Monoclinic MoWPt4Ni3 from first principles

This crystal was built from W2Pt4Ni3 (C2/m) by replacing 50% of the W by Mo in an ordered pattern.

The geometry is from r2SCAN (our DFT code, 500 eV cutoff) under symmetry constraints. Single-point runs followed with the hybrid HSE06 (our DFT code). Values from PBEsol (our DFT code) follow a separate relaxation.

Computing times, on virtual CPUs of a shared AMD EPYC server
Method | k-points | One run
r2SCAN (our DFT code) | 9×9×4 | 3 min on 1 CPU
r2SCAN (VASP) | 9×9×4 | not given
PBEsol (our DFT code) | 9×9×4 | 2.2 min on 1 CPU
rMS-RPBEl (VASP) | 9×9×4 | not given
r2SCAN (our DFT code, second run) | 9×9×4 | 82 s on 1 CPU
HSE06 (our DFT code) | 9×9×4 | 92 s on 8 CPUs
HISS+SOC (our DFT code) | 9×9×4 | 9.1 min on 16 CPUs
PBEsol+DMFT (w2dynamics) | 10×10×10 | not given
One run is the wall time to compute the 9-atom cell from scratch, at fixed geometry with those k-points, plus any analysis of its bands, orbitals and charges, which differs between methods. DMFT's k-points and times are for primitive cells, which can have fewer atoms, and one run covers its bands and all the iterations of its loop.

The properties listed below are for a state with no moment on Ni. HSE06 tends to make a metal's bands too wide and its moments too large, so a GGA is often nearer to measurement. The density of states is a broadened average over interpolated bands, and can be 20% or more from the value at the Fermi level itself.

data_MoWPt4Ni3
_symmetry_space_group_name_H-M 'Cm'
_symmetry_Int_Tables_number 8
_cell_length_a 8.611
_cell_length_b 3.786
_cell_length_c 7.99
_cell_angle_alpha 90
_cell_angle_beta 109.1
_cell_angle_gamma 90
loop_
_atom_site_label
_atom_site_fract_x
_atom_site_fract_y
_atom_site_fract_z
Ni1 0.9985 0 0.9981
Ni2 0.6734 0 0.5553
Ni3 0.3264 0 0.4457
Mo1 0.6746 0 0.2365
W1 0.3269 0 0.7662
Pt1 0.9901 0 0.664
Pt2 0.0094 0 0.3346
Pt3 0.6644 0 0.8895
Pt4 0.3363 0 0.11

At 0 K, the machine-learned potential MACE-MPA-0 finds no imaginary vibration in a supercell of 72 atoms.

Method | Formation energy (eV/atom) | Volume per atom (Å³) | Density of states within 0.4 eV of E_F (states/eV per atom)
r2SCAN | −0.248 | 13.68 | 0.59
HSE06 | n/a | n/a | 0.37
PBEsol | −0.280 | 13.50 | 0.64

It has no band gap in r2SCAN, and the states at the Fermi level are mainly Ni d and Pt d. It has none in HSE06 or HISS+SOC either. The force field EAM has no result, as it relaxes the crystal to another structure. Dynamical mean-field theory (PBEsol+DMFT in w2dynamics; U = 3.2 eV and J = 0.53 eV on Mo d; U = 8.5 eV and J = 0.93 eV on Ni d) describes the paramagnet at 600 K. Such results depend on U and J. The paramagnet is a Fermi liquid. It has a mass enhancement of 1.2 and no large unscreened d moment.